Relaxed structures: La2NiZn

Hydrostatic pressure was applied to La2NiZn. The atoms and the lattice relaxed at each pressure.

La2NiZn (Amm2), relaxed in PBEsol (our DFT code):
{"group": "Amm2", "cell": {"a": 4.459, "b": 3.896, "c": 11.087}, "sites": [["La", "2a", 0, 0, 0.0044], ["La", "2b", 0.5, 0, 0.2826], ["Ni", "2a", 0, 0, 0.6924], ["Zn", "2b", 0.5, 0, 0.5757]]}

La2NiZn (Amm2), relaxed in OFR2 (VASP):
{"group": "Amm2", "cell": {"a": 4.488, "b": 3.908, "c": 11.23}, "sites": [["La", "2a", 0, 0, 0.0092], ["La", "2b", 0.5, 0, 0.2796], ["Ni", "2a", 0, 0, 0.6928], ["Zn", "2b", 0.5, 0, 0.5735]]}

La2NiZn (Amm2), relaxed in HSE06 (our DFT code):
{"group": "Amm2", "cell": {"a": 4.645, "b": 3.905, "c": 11.552}, "sites": [["La", "2a", 0, 0, 0.0139], ["La", "2b", 0.5, 0, 0.2796], ["Ni", "2a", 0, 0, 0.6857], ["Zn", "2b", 0.5, 0, 0.576]]}

La2NiZn (Amm2), at 1.5 GPa, relaxed in PBEsol (our DFT code):
{"group": "Amm2", "cell": {"a": 4.41, "b": 3.877, "c": 10.886}, "sites": [["La", "2a", 0, 0, 0.9992], ["La", "2b", 0.5, 0, 0.2849], ["Ni", "2a", 0, 0, 0.6943], ["Zn", "2b", 0.5, 0, 0.5767]]}

La2NiZn (Amm2), at 1.5 GPa, relaxed in OFR2 (VASP):
{"group": "Amm2", "cell": {"a": 4.446, "b": 3.877, "c": 11.062}, "sites": [["La", "2a", 0, 0, 0.0057], ["La", "2b", 0.5, 0, 0.281], ["Ni", "2a", 0, 0, 0.6951], ["Zn", "2b", 0.5, 0, 0.5734]]}

La2NiZn (Amm2), at 1.5 GPa, relaxed in r2SCAN (our DFT code):
{"group": "Amm2", "cell": {"a": 4.525, "b": 3.884, "c": 11.255}, "sites": [["La", "2a", 0, 0, 0.008], ["La", "2b", 0.5, 0, 0.2807], ["Ni", "2a", 0, 0, 0.6919], ["Zn", "2b", 0.5, 0, 0.5744]]}

La2NiZn (Amm2), at 1.5 GPa, relaxed in HSE06 (our DFT code):
{"group": "Amm2", "cell": {"a": 4.606, "b": 3.865, "c": 11.367}, "sites": [["La", "2a", 0, 0, 0.0113], ["La", "2b", 0.5, 0, 0.2808], ["Ni", "2a", 0, 0, 0.6878], ["Zn", "2b", 0.5, 0, 0.5752]]}

La2NiZn (Amm2), at 3 GPa, relaxed in PBEsol (our DFT code):
{"group": "Amm2", "cell": {"a": 4.366, "b": 3.849, "c": 10.744}, "sites": [["La", "2a", 0, 0, 0.9944], ["La", "2b", 0.5, 0, 0.2872], ["Ni", "2a", 0, 0, 0.6956], ["Zn", "2b", 0.5, 0, 0.5779]]}

La2NiZn (Amm2), at 3 GPa, relaxed in OFR2 (VASP):
{"group": "Amm2", "cell": {"a": 4.407, "b": 3.86, "c": 10.865}, "sites": [["La", "2a", 0, 0, 0.001], ["La", "2b", 0.5, 0, 0.2831], ["Ni", "2a", 0, 0, 0.6966], ["Zn", "2b", 0.5, 0, 0.5744]]}

La2NiZn (Amm2), at 3 GPa, relaxed in r2SCAN (our DFT code):
{"group": "Amm2", "cell": {"a": 4.486, "b": 3.852, "c": 11.104}, "sites": [["La", "2a", 0, 0, 0.0048], ["La", "2b", 0.5, 0, 0.2821], ["Ni", "2a", 0, 0, 0.6937], ["Zn", "2b", 0.5, 0, 0.5745]]}

La2NiZn (Amm2), at 3 GPa, relaxed in HSE06 (our DFT code):
{"group": "Amm2", "cell": {"a": 4.57, "b": 3.827, "c": 11.223}, "sites": [["La", "2a", 0, 0, 0.0087], ["La", "2b", 0.5, 0, 0.2819], ["Ni", "2a", 0, 0, 0.6896], ["Zn", "2b", 0.5, 0, 0.5749]]}

La2NiZn (Amm2), at 4.5 GPa, relaxed in PBEsol (our DFT code):
{"group": "Amm2", "cell": {"a": 4.32, "b": 3.785, "c": 10.724}, "sites": [["La", "2a", 0, 0, 0.9901], ["La", "2b", 0.5, 0, 0.2894], ["Ni", "2a", 0, 0, 0.6966], ["Zn", "2b", 0.5, 0, 0.579]]}

La2NiZn (Amm2), at 4.5 GPa, relaxed in OFR2 (VASP):
{"group": "Amm2", "cell": {"a": 4.368, "b": 3.865, "c": 10.623}, "sites": [["La", "2a", 0, 0, 0.9948], ["La", "2b", 0.5, 0, 0.2865], ["Ni", "2a", 0, 0, 0.6968], ["Zn", "2b", 0.5, 0, 0.577]]}

La2NiZn (Amm2), at 4.5 GPa, relaxed in r2SCAN (our DFT code):
{"group": "Amm2", "cell": {"a": 4.446, "b": 3.869, "c": 10.806}, "sites": [["La", "2a", 0, 0, 0.9983], ["La", "2b", 0.5, 0, 0.2859], ["Ni", "2a", 0, 0, 0.6937], ["Zn", "2b", 0.5, 0, 0.5772]]}

La2NiZn (Amm2), at 4.5 GPa, relaxed in HSE06 (our DFT code):
{"group": "Amm2", "cell": {"a": 4.538, "b": 3.789, "c": 11.101}, "sites": [["La", "2a", 0, 0, 0.0061], ["La", "2b", 0.5, 0, 0.2832], ["Ni", "2a", 0, 0, 0.6908], ["Zn", "2b", 0.5, 0, 0.5751]]}

La2NiZn (Amm2), at 6 GPa, relaxed in PBEsol (our DFT code):
{"group": "Amm2", "cell": {"a": 4.27, "b": 3.688, "c": 10.794}, "sites": [["La", "2a", 0, 0, 0.9854], ["La", "2b", 0.5, 0, 0.292], ["Ni", "2a", 0, 0, 0.6973], ["Zn", "2b", 0.5, 0, 0.5804]]}

La2NiZn (Amm2), at 6 GPa, relaxed in OFR2 (VASP):
{"group": "Amm2", "cell": {"a": 4.332, "b": 3.845, "c": 10.484}, "sites": [["La", "2a", 0, 0, 0.9901], ["La", "2b", 0.5, 0, 0.2891], ["Ni", "2a", 0, 0, 0.6974], ["Zn", "2b", 0.5, 0, 0.5785]]}

La2NiZn (Amm2), at 6 GPa, relaxed in HSE06 (our DFT code):
{"group": "Amm2", "cell": {"a": 4.507, "b": 3.758, "c": 10.978}, "sites": [["La", "2a", 0, 0, 0.0033], ["La", "2b", 0.5, 0, 0.2845], ["Ni", "2a", 0, 0, 0.692], ["Zn", "2b", 0.5, 0, 0.5753]]}
